Computed properties of Ni4InSn7 (Amm2)

This crystal was built from AgIn2 (I4/mcm) by replacing Ag by Au, then replacing Au by Ni, then replacing 87.5% of the In by Sn in an ordered pattern.

How was it computed?
We optimised the atoms and lattice with plane-wave r2SCAN, keeping the symmetry. For comparison we relaxed it with PBEsol and the machine-learned potential PET-OMat-S.

Computing times, on virtual CPUs of a shared AMD EPYC server
Method | k-points | One run
r2SCAN | 6×5×5 | 2.2 min on 1 CPU
PBEsol | 6×5×5 | 89 s on 1 CPU
r2SCAN+rVV10 | 6×5×5 | 73 s on 1 CPU
PET-OMat-S | n/a | under 1 s on 1 CPU
One run is the wall time to compute the 12-atom cell from scratch, at fixed geometry with those k-points, plus any analysis of its bands, orbitals and charges, which differs between methods.

The properties listed below are for a state with no moment on Ni. The density of states is a broadened average over interpolated bands, and can be 20% or more from the value at the Fermi level itself.

What does the calculation predict?
Property | Method and value
Formation energy (eV/atom) | r2SCAN gives −0.055, PBEsol gives −0.204, PET-OMat-S gives −0.151
Volume per atom (Å³) | r2SCAN gives 18.62, PBEsol gives 18.32, PET-OMat-S gives 19.24
Bulk modulus (GPa) | PBEsol gives 102, PET-OMat-S gives 84
Density of states within 0.4 eV of E_F (states/eV per atom) | r2SCAN gives 0.41, PBEsol gives 0.43
Shear modulus (GPa) | PBEsol gives 49, PET-OMat-S gives 34

It has no band gap in r2SCAN, and the states at the Fermi level are mainly Ni d and Sn p.

What is known of its stability?
At 0 K, r2SCAN finds no imaginary vibration at the zone centre.

Where are the atoms?
The crystal is orthorhombic (Amm2). Its primitive cell in POSCAR format:
Ni4InSn7
1.0
0 0 -5.5002
0.022 6.3744 0
6.3744 0.022 0
Ni Sn In
4 7 1
Direct
0.7517 0.0023 0.0024
0.2483 0.4976 0.4977
0.2483 0.0023 0.0024
0.7517 0.4976 0.4977
0 0.6668 0.1659
0.5 0.1675 0.6681
0.5 0.8319 0.3325
0 0.3341 0.8332
0 0.1653 0.3347
0.5 0.3356 0.1644
0 0.8305 0.6695
0.5 0.6684 0.8316